Relaxed structures: IrNi3

Films of IrNi3 with (110) faces were cut to different thicknesses. Each has the bulk's composition, and bare surfaces. Indices refer to the conventional cell of the ordered crystal (P4/mmm). On the cubic axes of the simpler crystal in which Ni and Ir aren't told apart, (110) is of the type {100}. The in-plane lattice was held at the bulk's, and all atoms relaxed.

The (110) surface of IrNi3 (P4/mmm), 5.5 Å film, spin-polarized, relaxed in r2SCAN:
12
Lattice="6.9694 0 0 0 3.662 0 0 0 16.6643" pbc="T T F"
Ir 3.485 1.831 6.49
Ni 1.654 0 6.604
Ni 5.316 0 6.604
Ni 0 1.831 6.637
Ni 0 0 8.332
Ir 3.485 0 8.332
Ni 1.685 1.831 8.332
Ni 5.284 1.831 8.332
Ni 0 1.831 10.028
Ni 1.654 0 10.06
Ni 5.316 0 10.06
Ir 3.485 1.831 10.174

The (110) surface of IrNi3 (P4/mmm), 5.5 Å film, spin-polarized, relaxed in PBEsol:
12
Lattice="6.7941 0 0 0 3.6659 0 0 0 16.6643" pbc="T T F"
Ir 3.397 1.833 6.525
Ni 1.633 0 6.594
Ni 5.161 0 6.594
Ni 0 1.833 6.609
Ni 0 0 8.332
Ir 3.397 0 8.332
Ni 1.613 1.833 8.332
Ni 5.181 1.833 8.332
Ni 1.633 0 10.071
Ni 5.161 0 10.071
Ni 0 1.833 10.055
Ir 3.397 1.833 10.14

The (110) surface of IrNi3 (P4/mmm), 7.3 Å film, spin-polarized, relaxed in r2SCAN:
16
Lattice="6.9694 0 0 0 3.662 0 0 0 18.4965" pbc="T T F"
Ir 3.485 1.831 6.463
Ni 1.63 0 6.622
Ni 5.34 0 6.622
Ni 0 1.831 6.667
Ir 3.485 0 8.261
Ni 1.694 1.831 8.334
Ni 5.275 1.831 8.334
Ni 0 0 8.37
Ni 0 1.831 10.127
Ni 1.694 0 10.163
Ni 5.275 0 10.163
Ir 3.485 1.831 10.235
Ni 0 0 11.829
Ni 1.63 1.831 11.874
Ni 5.34 1.831 11.874
Ir 3.485 0 12.033

The (110) surface of IrNi3 (P4/mmm), 7.3 Å film, spin-polarized, relaxed in PBEsol:
16
Lattice="6.7941 0 0 0 3.6659 0 0 0 18.4965" pbc="T T F"
Ir 3.397 1.833 6.506
Ni 1.621 0 6.584
Ni 5.173 0 6.584
Ni 0 1.833 6.639
Ni 0 0 8.35
Ir 3.397 0 8.302
Ni 1.636 1.833 8.343
Ni 5.159 1.833 8.343
Ni 0 1.833 10.147
Ni 1.636 0 10.154
Ni 5.159 0 10.154
Ir 3.397 1.833 10.194
Ni 0 0 11.858
Ni 1.621 1.833 11.912
Ni 5.173 1.833 11.912
Ir 3.397 0 11.99

The (110) surface of IrNi3 (P4/mmm), 9.2 Å film, spin-polarized, relaxed in r2SCAN:
20
Lattice="6.9694 0 0 0 3.662 0 0 0 20.3287" pbc="T T F"
Ir 3.485 1.831 6.449
Ni 1.632 0 6.63
Ni 5.338 0 6.63
Ni 0 1.831 6.655
Ir 3.485 0 8.268
Ni 1.681 1.831 8.342
Ni 5.289 1.831 8.342
Ni 0 0 8.379
Ni 1.674 0 10.164
Ni 5.295 0 10.164
Ni 0 1.831 10.164
Ir 3.485 1.831 10.164
Ni 0 0 11.95
Ni 1.681 1.831 11.987
Ni 5.289 1.831 11.987
Ir 3.485 0 12.06
Ni 1.632 0 13.699
Ni 5.338 0 13.699
Ni 0 1.831 13.673
Ir 3.485 1.831 13.88

The (110) surface of IrNi3 (P4/mmm), 9.2 Å film, spin-polarized, relaxed in PBEsol:
20
Lattice="6.7941 0 0 0 3.6659 0 0 0 20.3287" pbc="T T F"
Ir 3.397 1.833 6.501
Ni 1.617 0 6.584
Ni 5.177 0 6.584
Ni 0 1.833 6.642
Ir 3.397 0 8.288
Ni 1.63 1.833 8.34
Ni 5.164 1.833 8.34
Ni 0 0 8.365
Ni 1.647 0 10.164
Ni 5.147 0 10.164
Ni 0 1.833 10.164
Ir 3.397 1.833 10.164
Ni 0 0 11.964
Ir 3.397 0 12.041
Ni 1.63 1.833 11.988
Ni 5.164 1.833 11.988
Ni 1.617 0 13.745
Ni 5.177 0 13.745
Ni 0 1.833 13.687
Ir 3.397 1.833 13.828

The (110) surface of IrNi3 (P4/mmm), 11.0 Å film, spin-polarized, relaxed in r2SCAN:
24
Lattice="6.9694 0 0 0 3.662 0 0 0 22.1608" pbc="T T F"
Ir 3.485 1.831 6.467
Ni 1.626 0 6.628
Ni 5.343 0 6.628
Ni 0 1.831 6.669
Ir 3.485 0 8.26
Ni 1.68 1.831 8.348
Ni 5.289 1.831 8.348
Ni 0 0 8.39
Ni 1.667 0 10.177
Ni 5.303 0 10.177
Ni 0 1.831 10.175
Ir 3.485 1.831 10.169
Ni 0 0 11.986
Ir 3.485 0 11.992
Ni 1.667 1.831 11.984
Ni 5.303 1.831 11.984
Ni 1.68 0 13.813
Ni 5.289 0 13.813
Ni 0 1.831 13.771
Ir 3.485 1.831 13.901
Ni 0 0 15.491
Ni 1.626 1.831 15.533
Ni 5.343 1.831 15.533
Ir 3.485 0 15.694

The (110) surface of IrNi3 (P4/mmm), 11.0 Å film, spin-polarized, relaxed in PBEsol:
24
Lattice="6.7941 0 0 0 3.6659 0 0 0 22.1608" pbc="T T F"
Ir 3.397 1.833 6.511
Ni 1.614 0 6.589
Ni 5.18 0 6.589
Ni 0 1.833 6.643
Ir 3.397 0 8.286
Ni 1.623 1.833 8.346
Ni 5.171 1.833 8.346
Ni 0 0 8.37
Ir 3.397 1.833 10.149
Ni 1.64 0 10.166
Ni 5.154 0 10.166
Ni 0 1.833 10.177
Ni 0 0 11.984
Ir 3.397 0 12.011
Ni 1.64 1.833 11.994
Ni 5.154 1.833 11.994
Ni 1.623 0 13.815
Ni 5.171 0 13.815
Ni 0 1.833 13.791
Ir 3.397 1.833 13.875
Ni 0 0 15.518
Ir 3.397 0 15.65
Ni 1.614 1.833 15.572
Ni 5.18 1.833 15.572
